Crystal record: Cu5ZnO6 (Amm2)

Cu5ZnO6 was derived from Mg5ZnO6 (Amm2; itself made from MgO by substitution) by replacing Mg by Cu.

Our DFT code relaxed the cell in r2SCAN, with our DFT code's soft PAW datasets, plane waves to 500 eV, Gaussian smearing of 0.1 eV. A copy was also relaxed with PBEsol (our DFT code) and the machine-learned potential MACE-MPA-0.

Computing times, on virtual CPUs of a shared Intel Xeon (Granite Rapids) server
Method | k-points | One run
r2SCAN (our DFT code) | 10×8×10 | 3 min on 2 CPUs
r2SCAN (VASP) | 10×8×10 | not given
PBEsol (our DFT code) | 10×8×10 | 2.1 min on 2 CPUs
r2SCAN (our DFT code, second run) | 10×8×10 | 3.1 min on 2 CPUs
MACE-MPA-0 | n/a | under 1 s on 1 CPU
One run is the wall time to compute the 12-atom cell from scratch, at fixed geometry with those k-points, plus any analysis of its bands, orbitals and charges, which differs between methods.

The density of states is a broadened average over interpolated bands, and can be 20% or more from the value at the Fermi level itself.

{"space_group": "Amm2 (No. 38)", "abc_angstrom": [3.954, 3.803, 16.965], "angles": [90, 90, 90], "sites": [["O", "2b", 0.5, 0, 0.9028], ["O", "2a", 0, 0, 0.4251], ["O", "2b", 0.5, 0, 0.2381], ["O", "2a", 0, 0, 0.7566], ["O", "2b", 0.5, 0, 0.5703], ["O", "2a", 0, 0, 0.0911], ["Cu", "2a", 0, 0, 0.8993], ["Cu", "2a", 0, 0, 0.2349], ["Cu", "2b", 0.5, 0, 0.7662], ["Cu", "2a", 0, 0, 0.5711], ["Cu", "2b", 0.5, 0, 0.0995], ["Zn", "2b", 0.5, 0, 0.445]]}

Property | Method and value
Formation energy (eV/atom) | r2SCAN gives −0.733, PBEsol gives −0.605, MACE-MPA-0 gives −0.727
Volume per atom (Å³) | r2SCAN gives 10.63, PBEsol gives 10.58, MACE-MPA-0 gives 11.23
Bulk modulus (GPa) | MACE-MPA-0 gives 95
Density of states within 0.4 eV of E_F (states/eV per atom) | r2SCAN gives 0.48, PBEsol gives 0.55

It has no band gap in r2SCAN, and the states at the Fermi level are mainly Cu d and O p.

At 0 K, MACE-MPA-0 finds no imaginary vibration in a supercell of 48 atoms.